Relaxed structures: Sr3Hf2O7

In Sr3Hf2O7 at 1.5 GPa, every Sr atom was replaced by Ba or Pb. Each began in the structure of Sr3Hf2O7, and the atoms and the lattice relaxed at 1.5 GPa within its symmetry.

Ba3Hf2O7 (I4/mmm), at 1.5 GPa, relaxed in r2SCAN (VASP):
{"group": "I4/mmm", "cell": {"a": 4.147, "c": 21.694}, "sites": [["Ba", "2b", 0, 0, 0.5], ["Ba", "4e", 0, 0, 0.3137], ["Hf", "4e", 0, 0, 0.0967], ["O", "2a", 0, 0, 0], ["O", "4e", 0, 0, 0.1921], ["O", "8g", 0, 0.5, 0.0958]]}

Ba3Hf2O7 (I4/mmm), at 1.5 GPa, relaxed in PBEsol (Quantum ESPRESSO):
{"group": "I4/mmm", "cell": {"a": 4.144, "c": 21.609}, "sites": [["Ba", "2b", 0, 0, 0.5], ["Ba", "4e", 0, 0, 0.3138], ["Hf", "4e", 0, 0, 0.0971], ["O", "2a", 0, 0, 0], ["O", "4e", 0, 0, 0.193], ["O", "8g", 0, 0.5, 0.0959]]}

Pb3Hf2O7 (I4/mmm), at 1.5 GPa, relaxed in r2SCAN (VASP):
{"group": "I4/mmm", "cell": {"a": 4.099, "c": 20.945}, "sites": [["Hf", "4e", 0, 0, 0.0983], ["O", "2a", 0, 0, 0], ["O", "4e", 0, 0, 0.1982], ["O", "8g", 0, 0.5, 0.0967], ["Pb", "2b", 0, 0, 0.5], ["Pb", "4e", 0, 0, 0.3106]]}

Pb3Hf2O7 (I4/mmm), at 1.5 GPa, relaxed in PBEsol (Quantum ESPRESSO):
{"group": "I4/mmm", "cell": {"a": 4.099, "c": 20.823}, "sites": [["Hf", "4e", 0, 0, 0.0988], ["O", "2a", 0, 0, 0], ["O", "4e", 0, 0, 0.1993], ["O", "8g", 0, 0.5, 0.0968], ["Pb", "2b", 0, 0, 0.5], ["Pb", "4e", 0, 0, 0.3109]]}
